Relaxed structures: Sr2ZrRuO6

Biaxial strain was applied to Sr2ZrRuO6 in the (100) plane. Positive strain is tensile. The atoms and the rest of the lattice relaxed, so that the only stress is the imposed one.

Sr2ZrRuO6 (I4/m), -0.8% biaxial strain in the (100) plane, spin-polarized, relaxed in PBE (Quantum ESPRESSO):
{"group": "C2/m", "cell": {"a": 8.056, "b": 8.098, "c": 5.654, "beta": 134.57}, "sites": [["O", "4g", 0, 0.245, 0], ["O", "4i", 0.2043, 0, 0.4899], ["O", "4i", 0.2155, 0.5, 0.9189], ["Ru", "2a", 0, 0, 0], ["Sr", "4h", 0, 0.249, 0.5], ["Zr", "2b", 0, 0.5, 0]]}

Sr2ZrRuO6 (I4/m), -1.6% biaxial strain in the (100) plane, spin-polarized, relaxed in PBE (Quantum ESPRESSO):
{"group": "C2/m", "cell": {"a": 8.052, "b": 8.033, "c": 5.608, "beta": 134.13}, "sites": [["O", "4g", 0, 0.245, 0], ["O", "4i", 0.2054, 0, 0.4907], ["O", "4i", 0.2167, 0.5, 0.9202], ["Ru", "2a", 0, 0, 0], ["Sr", "4h", 0, 0.248, 0.5], ["Zr", "2b", 0, 0.5, 0]]}

Sr2ZrRuO6 (I4/m), -2.4% biaxial strain in the (100) plane, spin-polarized, relaxed in PBE (Quantum ESPRESSO):
{"group": "C2/m", "cell": {"a": 8.049, "b": 7.968, "c": 5.563, "beta": 133.68}, "sites": [["O", "4g", 0, 0.245, 0], ["O", "4i", 0.2066, 0, 0.4916], ["O", "4i", 0.2179, 0.5, 0.9216], ["Ru", "2a", 0, 0, 0], ["Sr", "4h", 0, 0.2471, 0.5], ["Zr", "2b", 0, 0.5, 0]]}

Sr2ZrRuO6 (I4/m), -2.4% biaxial strain in the (100) plane, other dimensions held, spin-polarized, relaxed in PBE (Quantum ESPRESSO):
{"group": "C2/m", "cell": {"a": 7.964, "b": 7.968, "c": 5.563, "beta": 134.3}, "sites": [["O", "4g", 0, 0.245, 0], ["O", "4i", 0.2022, 0, 0.914], ["O", "4i", 0.2135, 0.5, 0.5131], ["Ru", "2a", 0, 0, 0], ["Sr", "4h", 0, 0.2486, 0.5], ["Zr", "2b", 0, 0.5, 0]]}
